Relaxed structures: FeF2

Biaxial strain was applied to FeF2 in the (001) plane. Positive strain is tensile. The atoms and the rest of the lattice relaxed, so that the only stress is the imposed one.

FeF2 (P42/mnm), -1% biaxial strain in the (001) plane, spin-polarized, relaxed in r2SCAN (VASP) (doubtful):
{"group": "P4_2/mnm", "cell": {"a": 4.6, "c": 3.364}, "sites": [["F", "4f", 0.198, 0.802, 0.5], ["Fe", "2a", 0, 0, 0]]}

FeF2 (P42/mnm), -1% biaxial strain in the (001) plane, spin-polarized, relaxed in PBE (GPAW) (doubtful: it relaxed to a cell whose proportions differ from the given one's by over 8%):
{"group": "Cmmm", "cell": {"a": 6.627, "b": 6.628, "c": 3.399}, "sites": [["F", "4h", 0.199, 0, 0.5], ["F", "4i", 0, 0.3009, 0], ["Fe", "2a", 0, 0, 0], ["Fe", "2c", 0, 0.5, 0.5]]}

FeF2 (P42/mnm), +1% biaxial strain in the (001) plane, spin-polarized, relaxed in r2SCAN (VASP) (doubtful):
{"group": "P4_2/mnm", "cell": {"a": 4.693, "c": 3.295}, "sites": [["F", "4f", 0.2009, 0.7991, 0.5], ["Fe", "2a", 0, 0, 0]]}

FeF2 (P42/mnm), +1% biaxial strain in the (001) plane, spin-polarized, relaxed in PBE (GPAW) (doubtful: it relaxed to a cell whose proportions differ from the given one's by over 8%):
{"group": "Cmmm", "cell": {"a": 6.761, "b": 6.762, "c": 3.328}, "sites": [["F", "4h", 0.2018, 0, 0.5], ["F", "4i", 0, 0.2982, 0], ["Fe", "2a", 0, 0, 0], ["Fe", "2c", 0, 0.5, 0.5]]}

FeF2 (P42/mnm), +2% biaxial strain in the (001) plane, spin-polarized, relaxed in r2SCAN (VASP) (doubtful):
{"group": "P4_2/mnm", "cell": {"a": 4.74, "c": 3.259}, "sites": [["F", "4f", 0.2025, 0.7975, 0.5], ["Fe", "2a", 0, 0, 0]]}

FeF2 (P42/mnm), +2% biaxial strain in the (001) plane, spin-polarized, relaxed in PBE (GPAW) (doubtful: it relaxed to a cell whose proportions differ from the given one's by over 8%):
{"group": "Cmmm", "cell": {"a": 6.828, "b": 6.829, "c": 3.291}, "sites": [["F", "4h", 0.2033, 0, 0.5], ["F", "4i", 0, 0.2967, 0], ["Fe", "2a", 0, 0, 0], ["Fe", "2c", 0, 0.5, 0.5]]}

FeF2 (P42/mnm), +2% biaxial strain in the (001) plane, other dimensions held, spin-polarized, relaxed in r2SCAN (VASP) (doubtful):
{"group": "P4_2/mnm", "cell": {"a": 4.74, "c": 3.331}, "sites": [["F", "4f", 0.2014, 0.7986, 0.5], ["Fe", "2a", 0, 0, 0]]}

FeF2 (P42/mnm), +2% biaxial strain in the (001) plane, other dimensions held, spin-polarized, relaxed in PBE (GPAW) (doubtful: it relaxed to a cell whose proportions differ from the given one's by over 8%):
{"group": "Cmmm", "cell": {"a": 6.828, "b": 6.829, "c": 3.364}, "sites": [["F", "4h", 0.2026, 0, 0.5], ["F", "4i", 0, 0.2974, 0], ["Fe", "2a", 0, 0, 0], ["Fe", "2c", 0, 0.5, 0.5]]}
